Computed properties of Hf4Ga2GeC (P-3m1)

This crystal was modelled from Ti2GaC (P63/mmc) by making a 1 + 1 superlattice of C and Ge (0001) planes, then replacing Ti by Hf.

How was it computed?
The geometry is from r2SCAN (VASP, 520 eV cutoff) under symmetry constraints. Single-point runs followed with the hybrid HSE06 (VASP). Values from the machine-learned potential SevenNet-l3i5 follow a separate relaxation.

Computing times, on virtual CPUs of a shared AMD EPYC server
Method | k-points | One run
r2SCAN (VASP) | 14×14×3 | not given
r2SCAN (GPAW) | 14×14×3 | 2.4 min on 8 CPUs
rMS-RPBEl (VASP) | 14×14×3 | not given
LAK (VASP) | 14×14×3 | not given
HSE06 (VASP) | 12×12×2 | not given
SevenNet-l3i5 | n/a | under 1 s on 1 CPU
One run is the wall time to compute the 8-atom cell from scratch, at fixed geometry with those k-points, plus any analysis of its bands, orbitals and charges, which differs between methods. HSE06 (VASP) takes its exact exchange from every second k-point along each axis.

A machine-learned potential finds that this structure, once disturbed, distorts and gains at least 47 meV per atom. The formation energy's elemental references include diamond-cubic C. HSE06 tends to make a metal's bands too wide and its moments too large, so a GGA is often nearer to measurement. The density of states is a broadened average over interpolated bands, and can be 20% or more from the value at the Fermi level itself.

What does the calculation predict?
Property | r2SCAN | HSE06 | SevenNet-l3i5
Formation energy (eV/atom) | −0.564 | n/a | −0.587
Volume per atom (Å³) | 17.67 | n/a | 18.03
Bulk modulus (GPa) | n/a | n/a | 119
Density of states at E_F (states/eV per atom) | 0.58 | 0.44 | n/a

It has no band gap in r2SCAN, and the states at the Fermi level are mainly Hf d. It has none in HSE06 either.

What is known of its stability?
At 0 K, SevenNet-l3i5 finds it unstable, with imaginary vibration in a supercell of 32 atoms (down to 55i cm⁻¹).

Where are the atoms?
The crystal is trigonal, P-3m1 (No. 164), with a = 3.231 Å, c = 15.640 Å. Its sites are Ge 1a (0, 0, 0); C 1b (0, 0, 1/2); Hf 2d (2/3, 1/3, 0.4190), 2d (2/3, 1/3, 0.1372); Ga 2d (1/3, 2/3, 0.2763).